Relaxed structures: Ti2PdCu2Zn2

One point defect at a time was put into Ti2PdCu2Zn2: Pd-on-Zn antisite; Zn-on-Pd antisite. The perfect cell has 28 atoms. Its lattice was held, and the atoms relaxed.

Ti2PdCu2Zn2 (R-3m), spin-polarized, relaxed in r2SCAN:
{"group": "R-3m", "cell": {"a": 4.264, "c": 18.501}, "sites": [["Cu", "6c", 0, 0, 0.1525], ["Pd", "3a", 0, 0, 0], ["Ti", "6c", 0, 0, 0.4329], ["Zn", "6c", 0, 0, 0.2881]]}

A neutral Pd-on-Zn antisite in Ti2PdCu2Zn2 (R-3m), 28-atom cell, spin-polarized, relaxed in r2SCAN:
{"group": "R3m", "cell": {"a": 8.528, "c": 18.501}, "sites": [["Cu", "3a", 0, 0, 0.1358], ["Cu", "3a", 0, 0, 0.8436], ["Cu", "9b", 0.0065, 0.5032, 0.1569], ["Cu", "9b", 0.0103, 0.5051, 0.8519], ["Pd", "3a", 0, 0, 0.6993], ["Pd", "3a", 0, 0, 0.9887], ["Pd", "9b", 0.0301, 0.5151, 0.0024], ["Ti", "3a", 0, 0, 0.4176], ["Ti", "3a", 0, 0, 0.557], ["Ti", "9b", 0.0179, 0.509, 0.5723], ["Ti", "9b", 0.0238, 0.5119, 0.4354], ["Zn", "3a", 0, 0, 0.2666], ["Zn", "9b", 0.02, 0.51, 0.2927], ["Zn", "9b", 0.0213, 0.5107, 0.7187]]}

A neutral Zn-on-Pd antisite in Ti2PdCu2Zn2 (R-3m), 28-atom cell, spin-polarized, relaxed in r2SCAN:
{"group": "R-3m", "cell": {"a": 8.528, "c": 18.501}, "sites": [["Cu", "6c", 0, 0, 0.1515], ["Cu", "18h", 0.0008, 0.5004, 0.8474], ["Pd", "9e", 0, 0.5, 0], ["Ti", "6c", 0, 0, 0.4333], ["Ti", "18h", 0.0005, 0.5002, 0.5677], ["Zn", "3a", 0, 0, 0], ["Zn", "6c", 0, 0, 0.2878], ["Zn", "18h", 0.0008, 0.5004, 0.2876]]}

A neutral Zn-on-Pd antisite in Ti2PdCu2Zn2 (R-3m), 28-atom cell, spin-polarized, relaxed in PBEsol:
{"group": "R-3m", "cell": {"a": 8.484, "c": 18.341}, "sites": [["Cu", "6c", 0, 0, 0.1506], ["Cu", "18h", 0.0008, 0.5004, 0.8482], ["Pd", "9e", 0, 0.5, 0], ["Ti", "6c", 0, 0, 0.4331], ["Ti", "18h", 0, 0.5, 0.568], ["Zn", "3a", 0, 0, 0], ["Zn", "6c", 0, 0, 0.2876], ["Zn", "18h", 0.0003, 0.5002, 0.2874]]}
